Relaxed structures: GaAl4P4As

Films of GaAl4P4As with (11-20) faces were cut to different thicknesses. Each has the bulk's composition, and bare surfaces. Indices refer to the conventional cell of the ordered crystal (R3m). The in-plane lattice was held at the bulk's, and all atoms relaxed.

The (11-20) surface of GaAl4P4As (R3m), 3.9 Å film, relaxed in r2SCAN:
20
Lattice="16.0739 -0.0001 0 -0.9454 6.6857 0 0 0 14.9462" pbc="T T F"
As 1.741 3.849 6.184
P 14.97 1.103 6.355
P 8.36 2.526 6.37
P 11.198 5.128 6.354
P 4.574 6.584 6.35
Al 12.918 0.45 7.221
Al 6.298 1.898 7.239
Al -0.336 3.127 7.199
Ga 9.132 4.541 7.21
Al 2.531 5.894 7.215
Ga 9.605 1.198 7.736
Al 3.004 2.551 7.731
Al 12.446 3.792 7.725
Al 5.826 5.241 7.708
Al -0.809 6.47 7.747
P 11.671 1.785 8.593
P 5.047 3.241 8.596
P 14.498 4.445 8.591
P 7.887 5.869 8.576
As 2.214 0.506 8.762

The (11-20) surface of GaAl4P4As (R3m), 3.9 Å film, relaxed in PBEsol:
20
Lattice="16.0503 0 0 -0.944 6.6754 0 0 0 14.9462" pbc="T T F"
As 1.727 3.86 6.159
P 14.947 1.101 6.33
P 11.183 5.112 6.334
P 4.554 6.59 6.33
P 8.342 2.53 6.359
Al 12.911 0.431 7.24
Al -0.325 3.108 7.227
Ga 9.123 4.535 7.223
Al 2.53 5.883 7.247
Al 6.29 1.898 7.264
Ga 9.595 1.197 7.723
Al 3.002 2.546 7.7
Al 12.439 3.769 7.706
Al 5.818 5.235 7.682
Al -0.797 6.446 7.719
P 11.655 1.774 8.612
P 5.026 3.252 8.616
P 14.475 4.438 8.616
P 7.87 5.867 8.587
As 2.199 0.522 8.787

The (11-20) surface of GaAl4P4As (R3m), 5.8 Å film, relaxed in r2SCAN:
30
Lattice="16.0739 -0.0001 0 -0.9454 6.6857 0 0 0 16.8924" pbc="T T F"
As 1.907 3.647 6.206
P 15.067 0.998 6.345
P 8.518 2.357 6.331
P 11.33 5.011 6.346
P 4.774 6.381 6.342
Al 2.562 5.882 6.808
Al 12.867 0.508 6.871
Al 6.31 1.875 6.865
Al -0.376 3.173 6.85
Ga 9.128 4.529 6.868
Al 15.851 0.144 8.446
As 2.23 0.469 8.446
Ga 9.303 1.484 8.446
P 11.673 1.8 8.446
Al 2.725 2.875 8.446
P 5.108 3.162 8.446
Al 12.132 4.155 8.446
P 14.511 4.46 8.446
Al 5.553 5.523 8.446
P 7.922 5.818 8.446
Al 12.867 0.508 10.021
Al 6.31 1.875 10.028
Al -0.376 3.173 10.042
Ga 9.128 4.529 10.024
Al 2.562 5.882 10.084
P 15.067 0.998 10.548
P 11.33 5.011 10.547
P 8.518 2.357 10.561
P 4.774 6.381 10.551
As 1.907 3.647 10.687

The (11-20) surface of GaAl4P4As (R3m), 5.8 Å film, relaxed in PBEsol:
30
Lattice="16.0503 0 0 -0.944 6.6754 0 0 0 16.8924" pbc="T T F"
As 1.913 3.631 6.19
P 15.052 0.987 6.328
P 8.516 2.345 6.323
P 11.318 4.995 6.331
P 4.779 6.361 6.327
Al 2.564 5.869 6.83
Al 12.851 0.503 6.892
Al 6.307 1.867 6.885
Al -0.37 3.163 6.871
Ga 9.117 4.519 6.882
Al 15.806 0.16 8.446
As 2.212 0.483 8.446
Ga 9.276 1.492 8.446
P 11.643 1.81 8.446
Al 2.706 2.894 8.446
P 5.091 3.169 8.446
Al 12.099 4.166 8.446
P 14.478 4.465 8.446
Al 5.532 5.529 8.446
P 7.903 5.816 8.446
Al 12.851 0.503 10
Al 6.307 1.867 10.007
Al -0.37 3.163 10.021
Ga 9.117 4.519 10.01
Al 2.564 5.869 10.062
P 15.052 0.987 10.565
P 8.516 2.345 10.57
P 11.318 4.995 10.561
P 4.779 6.361 10.566
As 1.913 3.631 10.702

The (11-20) surface of GaAl4P4As (R3m), 7.8 Å film, relaxed in r2SCAN:
40
Lattice="16.0739 -0.0001 0 -0.9454 6.6857 0 0 0 18.8387" pbc="T T F"
As 1.905 3.646 6.144
P 15.075 0.991 6.342
P 8.538 2.351 6.344
P 11.32 5.012 6.338
P 4.777 6.38 6.328
Al -0.325 3.131 6.943
Al 2.594 5.832 6.883
Al 12.909 0.465 6.978
Al 6.362 1.832 6.97
Ga 9.154 4.496 6.979
Al 15.918 0.076 8.338
Al 2.791 2.805 8.277
Al 12.18 4.095 8.334
Al 5.596 5.465 8.338
Ga 9.371 1.427 8.359
As 2.277 0.425 8.482
P 11.72 1.761 8.505
P 5.145 3.124 8.484
P 14.54 4.416 8.481
P 7.948 5.784 8.492
P 8.421 2.441 10.347
P 11.248 5.103 10.334
P 15.013 1.073 10.358
As 1.804 3.768 10.357
P 4.672 6.467 10.355
Al 12.652 0.752 10.505
Al 6.068 2.122 10.501
Al 15.445 3.419 10.5
Ga 8.899 4.77 10.479
Al 2.318 6.148 10.561
Ga 9.627 1.153 11.86
Al 12.436 3.808 11.861
Al 5.889 5.175 11.868
Al -0.798 6.474 11.895
Al 3.067 2.489 11.956
P 11.792 1.669 12.5
P 5.25 3.037 12.511
P 14.602 4.334 12.497
P 8.065 5.693 12.494
As 2.378 0.303 12.695
